Relaxed structures: Sr4Bi3

A uniaxial stress strained Sr4Bi3 along [111]. Positive strain is tensile. The atoms and the rest of the lattice relaxed, so that the only stress is the imposed one.

Sr4Bi3 (I-43d), -1.2% uniaxial strain along [111], relaxed in PBEsol (GPAW):
{"group": "R3c", "cell": {"a": 14.259, "c": 8.591}, "sites": [["Bi", "18b", 0.0417, 0.2085, 0.0834], ["Sr", "6a", 0, 0, 0.3534], ["Sr", "18b", 0.1187, 0.3832, 0.3821]]}

Sr4Bi3 (I-43d), +1.2% uniaxial strain along [111], relaxed in PBEsol (GPAW):
{"group": "R3c", "cell": {"a": 14.142, "c": 8.8}, "sites": [["Bi", "18b", 0.0417, 0.2082, 0.5833], ["Sr", "6a", 0, 0, 0.3537], ["Sr", "18b", 0.117, 0.3812, 0.8821]]}

Sr4Bi3 (I-43d), +2.4% uniaxial strain along [111], relaxed in PBEsol (GPAW):
{"group": "R3c", "cell": {"a": 14.087, "c": 8.905}, "sites": [["Bi", "18b", 0.0419, 0.2081, 0.5835], ["Sr", "6a", 0, 0, 0.3542], ["Sr", "18b", 0.1162, 0.3803, 0.8818]]}

Sr4Bi3 (I-43d), +2.4% uniaxial strain along [111], other dimensions held, relaxed in PBEsol (GPAW):
{"group": "R3c", "cell": {"a": 14.2, "c": 8.905}, "sites": [["Bi", "18b", 0.0418, 0.2082, 0.0834], ["Sr", "6a", 0, 0, 0.3549], ["Sr", "18b", 0.1169, 0.3805, 0.3816]]}
